Relaxed structures: K2SCl6

In K2SCl6, one Cl atom in 24 was replaced by O or Se. All runs used one cell of 36 atoms, in which the atoms and the lattice relaxed.

O substituting for Cl in K2SCl6 (Fm-3m), 1 in 24, relaxed in r2SCAN (VASP):
{"group": "P4mm", "cell": {"a": 9.709, "c": 9.664}, "sites": [["Cl", "1a", 0, 0, 0.2398], ["Cl", "1a", 0, 0, 0.761], ["Cl", "1b", 0.5, 0.5, 0.2524], ["Cl", "2c", 0, 0.5, 0.2618], ["Cl", "2c", 0, 0.5, 0.74], ["Cl", "4e", 0, 0.2383, 0.0041], ["Cl", "4e", 0, 0.2617, 0.5017], ["Cl", "4f", 0.2389, 0.5, 0.504], ["Cl", "4f", 0.2589, 0.5, 0.9866], ["K", "4d", 0.2458, 0.2458, 0.7503], ["K", "4d", 0.2626, 0.2626, 0.2457], ["O", "1b", 0.5, 0.5, 0.8054], ["S", "1a", 0, 0, 0.0064], ["S", "1b", 0.5, 0.5, 0.9549], ["S", "2c", 0, 0.5, 0.5032]]}

O substituting for Cl in K2SCl6 (Fm-3m), 1 in 24, relaxed in PBEsol (VASP):
{"group": "P4mm", "cell": {"a": 9.617, "c": 9.589}, "sites": [["Cl", "1a", 0, 0, 0.2402], ["Cl", "1a", 0, 0, 0.7607], ["Cl", "1b", 0.5, 0.5, 0.2491], ["Cl", "2c", 0, 0.5, 0.2612], ["Cl", "2c", 0, 0.5, 0.7404], ["Cl", "4e", 0, 0.2391, 0.003], ["Cl", "4e", 0, 0.2609, 0.5013], ["Cl", "4f", 0.2396, 0.5, 0.5022], ["Cl", "4f", 0.2584, 0.5, 0.9898], ["K", "4d", 0.2468, 0.2468, 0.7505], ["K", "4d", 0.2615, 0.2615, 0.246], ["O", "1b", 0.5, 0.5, 0.8071], ["S", "1a", 0, 0, 0.0049], ["S", "1b", 0.5, 0.5, 0.9593], ["S", "2c", 0, 0.5, 0.5022]]}

Se substituting for Cl in K2SCl6 (Fm-3m), 1 in 24, spin-polarized, relaxed in r2SCAN (VASP):
{"group": "P4mm", "cell": {"a": 9.808, "c": 9.696}, "sites": [["Cl", "1a", 0, 0, 0.2421], ["Cl", "1a", 0, 0, 0.7621], ["Cl", "1b", 0.5, 0.5, 0.2571], ["Cl", "2c", 0, 0.5, 0.2622], ["Cl", "2c", 0, 0.5, 0.7408], ["Cl", "4e", 0, 0.2371, 0.0094], ["Cl", "4e", 0, 0.2631, 0.5016], ["Cl", "4f", 0.2367, 0.5, 0.5075], ["Cl", "4f", 0.2624, 0.5, 0.9802], ["K", "4d", 0.2356, 0.2356, 0.7513], ["K", "4d", 0.2653, 0.2653, 0.2497], ["S", "1a", 0, 0, 0.0133], ["S", "1b", 0.5, 0.5, 0.9732], ["S", "2c", 0, 0.5, 0.5039], ["Se", "1b", 0.5, 0.5, 0.7398]]}

Se substituting for Cl in K2SCl6 (Fm-3m), 1 in 24, spin-polarized, relaxed in PBEsol (VASP):
{"group": "P4mm", "cell": {"a": 9.749, "c": 9.522}, "sites": [["Cl", "1a", 0, 0, 0.2465], ["Cl", "1a", 0, 0, 0.7618], ["Cl", "1b", 0.5, 0.5, 0.2509], ["Cl", "2c", 0, 0.5, 0.2609], ["Cl", "2c", 0, 0.5, 0.7445], ["Cl", "4e", 0, 0.237, 0.0097], ["Cl", "4e", 0, 0.2634, 0.5027], ["Cl", "4f", 0.2373, 0.5, 0.5124], ["Cl", "4f", 0.2627, 0.5, 0.9763], ["K", "4d", 0.2363, 0.2363, 0.752], ["K", "4d", 0.2649, 0.2649, 0.2491], ["S", "1a", 0, 0, 0.0129], ["S", "1b", 0.5, 0.5, 0.9696], ["S", "2c", 0, 0.5, 0.5055], ["Se", "1b", 0.5, 0.5, 0.7277]]}
